Relaxed structures: Mg4GeSiO8

One point defect at a time was put into Mg4GeSiO8: Si-on-Mg antisite (site 1 of 2); Ge-on-Mg antisite (site 1 of 2); O interstitial. The perfect cell has 28 atoms. Its lattice was held, and the atoms relaxed.

A neutral Si-on-Mg antisite (site 1 of 2) in Mg4GeSiO8 (P3m1), 28-atom cell, relaxed in PBE (Quantum ESPRESSO):
28
Lattice="6.0503 0 0 -3.0252 5.2397 0 0 0 9.8228" pbc="T T T"
Ge 3.025 1.971 0.259
O 1.764 1.015 1.186
O 4.287 1.015 1.186
O 0 3.2 1.154
O 3.025 3.513 1.177
Si 3.025 0.247 2.287
Mg -1.459 2.841 2.493
Mg 1.459 2.841 2.493
O 3.025 1.76 3.402
O 0 2.027 3.801
O -1.42 4.149 4.079
O 1.42 4.149 4.079
Si 0 3.488 4.618
Mg 3.025 5.172 4.998
Ge 3.025 1.748 5.198
O 1.655 0.929 6.039
O 4.395 0.929 6.039
O 3.025 3.29 6.131
O 0 3.445 6.264
Mg 1.496 2.575 7.302
Mg 4.554 2.575 7.302
Mg 0 5.181 7.33
O 3.025 1.71 8.371
O 0 1.871 8.648
O -1.311 4.169 8.726
O 1.311 4.169 8.726
Si 0 3.379 9.393
Mg 3.025 5.238 9.75

A neutral Ge-on-Mg antisite (site 1 of 2) in Mg4GeSiO8 (P3m1), 28-atom cell, relaxed in PBE (Quantum ESPRESSO):
28
Lattice="6.0503 0 0 -3.0252 5.2397 0 0 0 9.8228" pbc="T T T"
Ge 3.025 1.87 0.269
O 1.624 1.055 1.06
O 4.426 1.055 1.06
O 0 3.332 1.207
O 3.025 3.43 1.165
Ge 3.025 0.031 2.405
Mg -1.484 2.68 2.456
Mg 1.484 2.68 2.456
O 3.025 1.859 3.495
O 0 1.962 3.815
O -1.368 4.148 3.989
O 1.368 4.148 3.989
Si 0 3.434 4.61
Mg 3.025 5.196 5.005
Ge 3.025 1.784 5.244
O 1.65 0.949 6.053
O 4.4 0.949 6.053
O 3.025 3.347 6.136
O 0 3.456 6.244
Mg -1.496 2.609 7.343
Mg 1.496 2.609 7.343
Mg 0 5.205 7.345
O 3.025 1.739 8.363
O 0 1.941 8.659
O -1.306 4.212 8.731
O 1.306 4.212 8.731
Si 0 3.432 9.412
Mg 0 0.032 9.792

A neutral O interstitial in Mg4GeSiO8 (P3m1), 28-atom cell, relaxed in PBE (Quantum ESPRESSO):
29
Lattice="6.0503 0 0 -3.0252 5.2397 0 0 0 9.8228" pbc="T T T"
Mg -2.945 5.193 0.063
Ge 3.092 1.708 0.298
O 1.712 0.928 1.108
O 3.077 3.293 1.108
O 4.476 0.909 1.155
O 0.109 3.43 1.284
Mg -1.431 2.565 2.387
Mg 1.567 2.589 2.442
Mg 0.088 5.196 2.387
O -1.649 4.445 3.08
O 3.072 1.719 3.515
O 0.009 2.003 3.855
O 1.295 4.23 3.855
O -1.311 4.25 4.51
Si 0.14 3.412 4.691
Mg 6.024 0.015 5.084
Ge 3.043 1.737 5.265
O 4.439 0.93 6.083
O 1.67 0.967 6.149
O 3.023 3.31 6.149
O 0.128 3.419 6.313
Mg -1.429 2.593 7.391
Mg 1.582 2.58 7.445
Mg 0.065 5.181 7.391
O 3.125 1.689 8.391
O 0.068 1.939 8.763
O -1.225 4.2 8.758
O 1.38 4.211 8.763
Si 0.082 3.446 9.477
